Monoclinic AgAu5Zn4 from first principles

AgAu5Zn4 was built from Au3Cu2 (Immm) by replacing Cu by Zn, then replacing 16.7% of the Au by Ag in an ordered pattern.

Structure relaxed by PBEsol in a DFT program. Relaxed separately: the hybrid HSE06 and r2SCAN.

Computing times, on virtual CPUs of a shared AMD EPYC server
Method | k-points | One run
PBEsol | 7×6×7 | 89 s on 1 CPU
r2SCAN | 7×6×7 | 79 s on 1 CPU
HSE06 | 7×6×7 | 93 s on 8 CPUs
One run is the wall time to compute the 10-atom cell from scratch, at fixed geometry with those k-points, plus any analysis of its bands, orbitals and charges, which differs between methods.

A machine-learned potential finds that this structure, once disturbed, distorts and gains at least 6 meV per atom. PBEsol: This metal's shear constants change too much with the k-mesh or smearing to give. HSE06 tends to make a metal's bands too wide and its moments too large, so a GGA is often nearer to measurement. The density of states is a broadened average over interpolated bands, and can be 20% or more from the value at the Fermi level itself.

data_AgAu5Zn4
_symmetry_space_group_name_H-M 'C2/m'
_symmetry_Int_Tables_number 12
_cell_length_a 4.62
_cell_length_b 14.895
_cell_length_c 4.604
_cell_angle_alpha 90
_cell_angle_beta 98.77
_cell_angle_gamma 90
loop_
_atom_site_label
_atom_site_fract_x
_atom_site_fract_y
_atom_site_fract_z
Zn1 0 0.1008 0.5
Zn2 0 0.3994 0
Ag1 0 0 0
Au1 0 0.5 0.5
Au2 0 0.3077 0.5
Au3 0 0.1907 0

Property | Method and value
Formation energy (eV/atom) | PBEsol gives −0.173, HSE06 gives −0.191, r2SCAN gives −0.164
Volume per atom (Å³) | PBEsol gives 15.66, HSE06 gives 16.28, r2SCAN gives 16.02
Bulk modulus (GPa) | PBEsol gives 140, r2SCAN gives 126
Density of states within 0.4 eV of E_F (states/eV per atom) | PBEsol gives 0.25, HSE06 gives 0.22, r2SCAN gives 0.25

It has no band gap in PBEsol. It has none in HSE06 either. The machine-learned potential MACE-MPA-0 has no result, as it relaxes the crystal to another structure.

At 0 K, PBEsol finds a vibration that is very soft or unstable.